Relaxed structures: VPtS2Se2

In VPtS2Se2, every V atom was replaced by Ti or Nb. Each began in the structure of VPtS2Se2, and the atoms and the lattice relaxed within its symmetry.

NbPtS2Se2 (P2/m), unstable to distortion according to a learned potential, relaxed in PBE+D3(BJ) (GPAW):
{"group": "P2/m", "cell": {"a": 5.634, "b": 3.541, "c": 6.138, "beta": 92.98}, "sites": [["Nb", "1a", 0, 0, 0], ["Pt", "1f", 0, 0.5, 0.5], ["S", "2n", 0.2448, 0.5, 0.1863], ["Se", "2m", 0.271, 0, 0.6755]]}

NbPtS2Se2 (P2/m), held on the lattice of VPtS2Se2, relaxed in PBE+D3(BJ) (GPAW):
{"group": "P2/m", "cell": {"a": 5.268, "b": 3.462, "c": 6.196, "beta": 91.72}, "sites": [["Nb", "1a", 0, 0, 0], ["Pt", "1f", 0, 0.5, 0.5], ["S", "2n", 0.2602, 0.5, 0.1834], ["Se", "2m", 0.2864, 0, 0.675]]}
